Relaxed structures: BiOI

In BiOI, one Bi atom in 8 was replaced by Ge, Sn or Pb. All runs used one cell of 24 atoms, in which the atoms and the lattice relaxed.

BiOI (P4/nmm), relaxed in rev-vdW-DF2 (VASP):
{"group": "P4/nmm", "origin": 2, "cell": {"a": 4.015, "c": 9.203}, "sites": [["Bi", "2c", 0.25, 0.25, 0.1341], ["I", "2c", 0.25, 0.25, 0.6659], ["O", "2a", 0.25, 0.75, 0]]}

Ge substituting for Bi in BiOI (P4/nmm), 1 in 8, spin-polarized, relaxed in rev-vdW-DF2 (VASP):
{"group": "I4mm", "cell": {"a": 7.949, "c": 18.467}, "sites": [["Bi", "2a", 0, 0, 0.1782], ["Bi", "4b", 0, 0.5, 0.1782], ["Bi", "8c", 0.2492, 0.2492, 0.3164], ["Ge", "2a", 0, 0, 0.7073], ["I", "2a", 0, 0, 0.4177], ["I", "2a", 0, 0, 0.9183], ["I", "4b", 0, 0.5, 0.4164], ["I", "8c", 0.2499, 0.2499, 0.0835], ["O", "8d", 0, 0.2345, 0.7483], ["O", "8d", 0, 0.2544, 0.2491]]}

Sn substituting for Bi in BiOI (P4/nmm), 1 in 8, relaxed in rev-vdW-DF2 (VASP):
{"group": "I4mm", "cell": {"a": 7.999, "c": 18.414}, "sites": [["Bi", "2a", 0, 0, 0.1826], ["Bi", "4b", 0, 0.5, 0.1824], ["Bi", "8c", 0.2491, 0.2491, 0.8168], ["I", "2a", 0, 0, 0.4175], ["I", "2a", 0, 0, 0.9179], ["I", "4b", 0, 0.5, 0.4171], ["I", "8c", 0.2496, 0.2496, 0.0831], ["O", "8d", 0, 0.2452, 0.7488], ["O", "8d", 0, 0.2515, 0.2501], ["Sn", "2a", 0, 0, 0.688]]}

Pb substituting for Bi in BiOI (P4/nmm), 1 in 8, relaxed in rev-vdW-DF2 (VASP):
{"group": "I4mm", "cell": {"a": 8.017, "c": 18.869}, "sites": [["Bi", "2a", 0, 0, 0.1848], ["Bi", "4b", 0, 0.5, 0.1872], ["Bi", "8c", 0.2483, 0.2483, 0.8149], ["I", "2a", 0, 0, 0.4176], ["I", "2a", 0, 0, 0.9148], ["I", "4b", 0, 0.5, 0.4188], ["I", "8c", 0.2451, 0.2451, 0.0809], ["O", "8d", 0, 0.2476, 0.2499], ["O", "8d", 0, 0.2597, 0.7528], ["Pb", "2a", 0, 0, 0.6768]]}
